Relaxed structures: ScSi

In ScSi, one Si atom in 14 was replaced by Be, Ru or Ir. All runs used one cell of 28 atoms, in which the atoms and the lattice relaxed.

Be substituting for Si in ScSi (Cmcm), 1 in 14, relaxed in r2SCAN:
28
Lattice="-5.9787 -4.9398 3.6621 5.9787 -4.9398 -3.6621 7.9719 0 3.6625" pbc="T T T"
Si 7.972 -4.207 -0.971
Sc 1.986 -6.324 -0.919
Sc 6.004 -6.312 -0.949
Si 3.981 -4.151 -0.918
Sc -0.011 -8.508 0.916
Sc 3.996 -8.508 0.915
Si -0.005 -5.741 0.926
Si 3.991 -5.741 0.905
Si 7.97 -5.737 0.908
Si 11.951 -5.737 0.909
Sc 5.994 -3.568 0.909
Sc 9.945 -3.566 0.905
Sc 1.993 -3.53 0.916
Be 1.993 -0.659 0.916
Si 5.979 -9.088 2.747
Sc 5.979 -6.316 2.747
Si 0.004 -4.151 2.75
Si 3.989 -4.141 2.737
Sc 3.956 -1.373 2.712
Sc -2.018 -6.312 2.78
Sc 2 -6.324 2.75
Si -3.986 -4.207 2.802
Si 7.969 -4.141 2.757
Sc 8.002 -1.373 2.782
Si 0.007 -5.737 4.585
Si 3.987 -5.737 4.586
Sc 2.013 -3.566 4.588
Sc 5.964 -3.568 4.584

Be substituting for Si in ScSi (Cmcm), 1 in 14, relaxed in PBEsol:
28
Lattice="-5.9111 -4.905 3.6369 5.9111 -4.905 -3.6369 7.8816 0 3.6372" pbc="T T T"
Si 7.882 -4.173 -0.968
Sc 1.963 -6.281 -0.912
Sc 5.935 -6.267 -0.943
Si 3.935 -4.113 -0.912
Sc -0.012 -8.445 0.909
Sc 3.953 -8.445 0.909
Si -0.005 -5.706 0.92
Si 3.946 -5.706 0.899
Si 7.88 -5.703 0.903
Si 11.815 -5.704 0.903
Sc 1.97 -3.502 0.909
Sc 5.928 -3.542 0.9
Sc 9.832 -3.541 0.897
Be 1.97 -0.66 0.909
Si 5.911 -9.017 2.728
Sc 1.978 -6.281 2.731
Sc 5.911 -6.272 2.728
Si 0.005 -4.113 2.731
Si 3.944 -4.106 2.718
Si 7.878 -4.106 2.738
Sc 3.912 -1.364 2.693
Sc -1.995 -6.267 2.761
Si -3.941 -4.173 2.786
Sc 7.911 -1.364 2.762
Si 0.007 -5.704 4.553
Si 3.942 -5.703 4.553
Sc 1.99 -3.541 4.559
Sc 5.895 -3.542 4.556

Ru substituting for Si in ScSi (Cmcm), 1 in 14, relaxed in r2SCAN:
28
Lattice="-5.9681 -4.9534 3.7022 5.9681 -4.9534 -3.7022 7.9511 0 3.6921" pbc="T T T"
Sc 6.013 -6.334 -0.957
Sc 1.981 -6.333 -0.936
Si 3.993 -4.183 -0.937
Si 7.95 -4.177 -0.914
Sc 0.017 -8.55 0.923
Sc 3.959 -8.55 0.923
Si -0.01 -5.751 0.937
Si 3.985 -5.751 0.909
Si 11.921 -5.745 0.904
Sc 5.989 -3.568 0.928
Sc 9.929 -3.562 0.928
Sc 1.988 -3.523 0.923
Ru 1.988 -0.841 0.923
Si 7.949 -5.702 0.951
Si 3.983 -4.172 2.742
Sc 3.915 -1.368 2.724
Si 5.963 -9.107 2.769
Sc -2.037 -6.334 2.803
Sc 1.995 -6.333 2.782
Sc 5.963 -6.335 2.769
Si -3.974 -4.177 2.76
Si -0.017 -4.183 2.783
Si 7.943 -4.172 2.796
Sc 8.011 -1.368 2.814
Si 0.005 -5.745 4.634
Si 3.977 -5.702 4.587
Sc 1.997 -3.562 4.61
Sc 5.938 -3.568 4.61

Ru substituting for Si in ScSi (Cmcm), 1 in 14, relaxed in PBEsol:
28
Lattice="-5.8923 -4.9181 3.6783 5.8923 -4.9181 -3.6783 7.8513 0 3.67" pbc="T T T"
Sc 1.957 -6.292 -0.925
Sc 5.937 -6.289 -0.95
Si 3.943 -4.144 -0.929
Si 7.85 -4.138 -0.903
Sc 0.021 -8.488 0.916
Sc 3.904 -8.488 0.919
Si -0.011 -5.717 0.93
Si 3.937 -5.717 0.905
Si 7.849 -5.673 0.947
Si 11.77 -5.71 0.901
Sc 1.963 -3.497 0.918
Sc 5.912 -3.542 0.923
Sc 9.807 -3.537 0.923
Ru 1.963 -0.835 0.918
Si -3.924 -4.138 2.738
Si 3.932 -4.133 2.727
Sc 3.869 -1.36 2.712
Si 5.888 -9.037 2.753
Sc -2.011 -6.289 2.785
Sc 1.968 -6.292 2.76
Sc 5.888 -6.291 2.753
Si -0.018 -4.144 2.764
Si 7.845 -4.133 2.778
Sc 7.908 -1.36 2.793
Si 0.007 -5.71 4.604
Si 3.927 -5.673 4.558
Sc 1.97 -3.537 4.583
Sc 5.865 -3.542 4.582

Ir substituting for Si in ScSi (Cmcm), 1 in 14, relaxed in r2SCAN:
28
Lattice="-5.9787 -4.9541 3.7029 5.9787 -4.9541 -3.7029 7.9666 0 3.6948" pbc="T T T"
Sc 6.012 -6.341 -0.956
Sc 1.984 -6.332 -0.935
Si 3.994 -4.183 -0.934
Si 7.964 -4.176 -0.916
Sc -0.001 -8.541 0.92
Sc 3.984 -8.541 0.927
Si -0.007 -5.752 0.937
Si 3.991 -5.752 0.911
Si 11.937 -5.749 0.908
Sc 5.998 -3.573 0.926
Sc 9.946 -3.572 0.91
Sc 1.992 -3.499 0.924
Ir 1.992 -0.812 0.924
Si 7.965 -5.708 0.953
Si 3.99 -4.17 2.747
Sc 3.936 -1.378 2.73
Si 5.975 -9.115 2.771
Sc -2.029 -6.341 2.804
Sc 1.999 -6.332 2.783
Sc 5.975 -6.336 2.771
Si -3.981 -4.176 2.763
Si -0.011 -4.183 2.781
Si 7.96 -4.17 2.795
Sc 8.014 -1.378 2.812
Si 0.013 -5.749 4.634
Si 3.985 -5.708 4.589
Sc 2.004 -3.572 4.633
Sc 5.952 -3.573 4.616

Ir substituting for Si in ScSi (Cmcm), 1 in 14, relaxed in PBEsol:
28
Lattice="-5.9032 -4.9204 3.679 5.9032 -4.9204 -3.679 7.8664 0 3.6718" pbc="T T T"
Sc 1.961 -6.292 -0.926
Sc 5.936 -6.3 -0.946
Si 3.946 -4.146 -0.927
Si 7.863 -4.136 -0.904
Sc 0.006 -8.482 0.913
Sc 3.927 -8.482 0.923
Si -0.009 -5.719 0.929
Si 3.942 -5.719 0.907
Si 7.864 -5.681 0.948
Si 11.788 -5.716 0.904
Sc 1.967 -3.48 0.918
Sc 5.92 -3.547 0.922
Sc 9.824 -3.546 0.907
Ir 1.967 -0.809 0.918
Si -3.93 -4.136 2.74
Si 3.939 -4.134 2.732
Sc 3.888 -1.371 2.719
Si 5.9 -9.047 2.754
Sc -2.002 -6.3 2.782
Sc 1.972 -6.292 2.762
Sc 5.9 -6.295 2.754
Si -0.013 -4.146 2.763
Si 7.86 -4.134 2.776
Sc 7.912 -1.371 2.789
Si 0.012 -5.716 4.604
Si 3.935 -5.681 4.56
Sc 1.975 -3.546 4.601
Sc 5.879 -3.547 4.586

Ir substituting for Si in ScSi (Cmcm), 1 in 14, relaxed in r2SCAN+D3(BJ)-ATM:
28
Lattice="-5.9486 -4.9347 3.6886 5.9486 -4.9347 -3.6886 7.9266 0 3.6809" pbc="T T T"
Sc 1.974 -6.309 -0.931
Sc 5.98 -6.318 -0.95
Si 3.975 -4.165 -0.93
Si 7.924 -4.157 -0.911
Sc 0 -8.505 0.917
Sc 3.963 -8.505 0.924
Si -0.007 -5.73 0.933
Si 3.971 -5.73 0.908
Si 7.925 -5.688 0.948
Si 11.878 -5.727 0.906
Sc 5.967 -3.557 0.923
Sc 9.897 -3.556 0.907
Sc 1.982 -3.49 0.92
Ir 1.982 -0.812 0.92
Si 3.97 -4.153 2.738
Sc 3.919 -1.375 2.723
Si 5.945 -9.078 2.761
Sc -2.017 -6.318 2.79
Sc 1.989 -6.309 2.772
Sc 5.945 -6.313 2.761
Si -3.96 -4.157 2.751
Si -0.011 -4.165 2.771
Si 7.92 -4.153 2.783
Sc 7.971 -1.375 2.798
Si 0.012 -5.727 4.616
Si 3.965 -5.688 4.573
Sc 1.993 -3.556 4.614
Sc 5.923 -3.557 4.599
